Crystal record: Ti2TaVGe4Si4 (C222)

This crystal was derived from TiTaGe2Si2 (F222; itself made from TiSi2 by substitution) by replacing 50% of the Ta by V in an ordered pattern.

The geometry is from r2SCAN (VASP, 500 eV cutoff) under symmetry constraints. Values from PBEsol (VASP) and the machine-learned potential PET-OMat-S follow a separate relaxation.

Computing times, on virtual CPUs of a shared server
Method | k-points | One run
r2SCAN (VASP) | 7×6×6 | not given
r2SCAN (GPAW) | 7×6×6 | 5 min on 8 CPUs
PBEsol (VASP) | 7×6×6 | not given
MS2 (GPAW) | 7×6×6 | 6.9 min on 6 CPUs
PET-OMat-S | n/a | under 1 s on 1 CPU
One run is the wall time to compute the 12-atom cell from scratch, at fixed geometry with those k-points, plus any analysis of its bands, orbitals and charges, which differs between methods.

The density of states is a broadened average over interpolated bands, and can be 20% or more from the value at the Fermi level itself.

Formation energy (eV/atom): r2SCAN gives −0.349, PBEsol gives −0.485, PET-OMat-S gives −0.388
Volume per atom (Å³): r2SCAN gives 14.61, PBEsol gives 14.40, PET-OMat-S gives 14.93
Bulk modulus (GPa): PET-OMat-S gives 142
Density of states within 0.4 eV of E_F (states/eV per atom): r2SCAN gives 0.32, PBEsol gives 0.34

It has no band gap in r2SCAN, and the states at the Fermi level are mainly Ti d and V d.

At 0 K, PET-OMat-S finds no imaginary vibration in a supercell of 24 atoms.

The crystal is orthorhombic (C222). Its primitive cell in POSCAR format:
Ti2TaVGe4Si4
1.0
0 0 -4.85
-4.2013 -4.3035 0
-4.2013 4.3035 0
Si Ti Ge V Ta
4 2 4 1 1
Direct
0.4925 0.6541 0.6617
0.0075 0.1617 0.1541
0.4925 0.3459 0.3383
0.0075 0.8383 0.8459
0.5041 0 0
0.9959 0.5 0.5
0.75 0.6598 0.1598
0.25 0.166 0.666
0.75 0.3402 0.8402
0.25 0.834 0.334
0.25 0.5 0
0.75 0 0.5